Relaxed structures: AgF2H

Biaxial strain was applied to AgF2H in the (0001) plane. Positive strain is tensile. Indices refer to the conventional cell of the ordered crystal (R-3m). The atoms and the rest of the lattice relaxed, so that the only stress is the imposed one.

AgF2H (R-3m), relaxed in rSCAN (VASP):
{"group": "R-3m", "cell": {"a": 3.674, "c": 14.162}, "sites": [["Ag", "3a", 0, 0, 0], ["F", "6c", 0, 0, 0.4198], ["H", "3b", 0, 0, 0.5]]}

AgF2H (R-3m), -1% biaxial strain in the (0001) plane, relaxed in PBEsol (VASP):
{"group": "R-3m", "cell": {"a": 3.656, "c": 14.237}, "sites": [["Ag", "3a", 0, 0, 0], ["F", "6c", 0, 0, 0.4196], ["H", "3b", 0, 0, 0.5]]}

AgF2H (R-3m), -1% biaxial strain in the (0001) plane, relaxed in rSCAN (VASP):
{"group": "R-3m", "cell": {"a": 3.636, "c": 14.364}, "sites": [["Ag", "3a", 0, 0, 0], ["F", "6c", 0, 0, 0.4209], ["H", "3b", 0, 0, 0.5]]}

AgF2H (R-3m), -1% biaxial strain in the (0001) plane, relaxed in LDA (CP2K):
{"group": "R-3m", "cell": {"a": 3.667, "c": 13.621}, "sites": [["Ag", "3a", 0, 0, 0], ["F", "6c", 0, 0, 0.4163], ["H", "3b", 0, 0, 0.5]]}

AgF2H (R-3m), +1% biaxial strain in the (0001) plane, relaxed in PBEsol (VASP):
{"group": "R-3m", "cell": {"a": 3.729, "c": 13.852}, "sites": [["Ag", "3a", 0, 0, 0], ["F", "6c", 0, 0, 0.4173], ["H", "3b", 0, 0, 0.5]]}

AgF2H (R-3m), +1% biaxial strain in the (0001) plane, relaxed in rSCAN (VASP):
{"group": "R-3m", "cell": {"a": 3.71, "c": 13.966}, "sites": [["Ag", "3a", 0, 0, 0], ["F", "6c", 0, 0, 0.4186], ["H", "3b", 0, 0, 0.5]]}

AgF2H (R-3m), +1% biaxial strain in the (0001) plane, relaxed in LDA (CP2K):
{"group": "R-3m", "cell": {"a": 3.741, "c": 13.18}, "sites": [["Ag", "3a", 0, 0, 0], ["F", "6c", 0, 0, 0.4135], ["H", "3b", 0, 0, 0.5]]}

AgF2H (R-3m), +2% biaxial strain in the (0001) plane, relaxed in PBEsol (VASP):
{"group": "R-3m", "cell": {"a": 3.766, "c": 13.66}, "sites": [["Ag", "3a", 0, 0, 0], ["F", "6c", 0, 0, 0.4162], ["H", "3b", 0, 0, 0.5]]}

AgF2H (R-3m), +2% biaxial strain in the (0001) plane, relaxed in rSCAN (VASP):
{"group": "R-3m", "cell": {"a": 3.746, "c": 13.766}, "sites": [["Ag", "3a", 0, 0, 0], ["F", "6c", 0, 0, 0.4174], ["H", "3b", 0, 0, 0.5]]}

AgF2H (R-3m), +2% biaxial strain in the (0001) plane, relaxed in LDA (CP2K):
{"group": "R-3m", "cell": {"a": 3.778, "c": 12.965}, "sites": [["Ag", "3a", 0, 0, 0], ["F", "6c", 0, 0, 0.4121], ["H", "3b", 0, 0, 0.5]]}

AgF2H (R-3m), +2% biaxial strain in the (0001) plane, other dimensions held, relaxed in PBEsol (VASP):
{"group": "R-3m", "cell": {"a": 3.766, "c": 14.044}, "sites": [["Ag", "3a", 0, 0, 0], ["F", "6c", 0, 0, 0.4181], ["H", "3b", 0, 0, 0.5]]}

AgF2H (R-3m), +2% biaxial strain in the (0001) plane, other dimensions held, relaxed in rSCAN (VASP):
{"group": "R-3m", "cell": {"a": 3.746, "c": 14.167}, "sites": [["Ag", "3a", 0, 0, 0], ["F", "6c", 0, 0, 0.4194], ["H", "3b", 0, 0, 0.5]]}

AgF2H (R-3m), +2% biaxial strain in the (0001) plane, other dimensions held, relaxed in LDA (CP2K):
{"group": "R-3m", "cell": {"a": 3.778, "c": 13.394}, "sites": [["Ag", "3a", 0, 0, 0], ["F", "6c", 0, 0, 0.4145], ["H", "3b", 0, 0, 0.5]]}
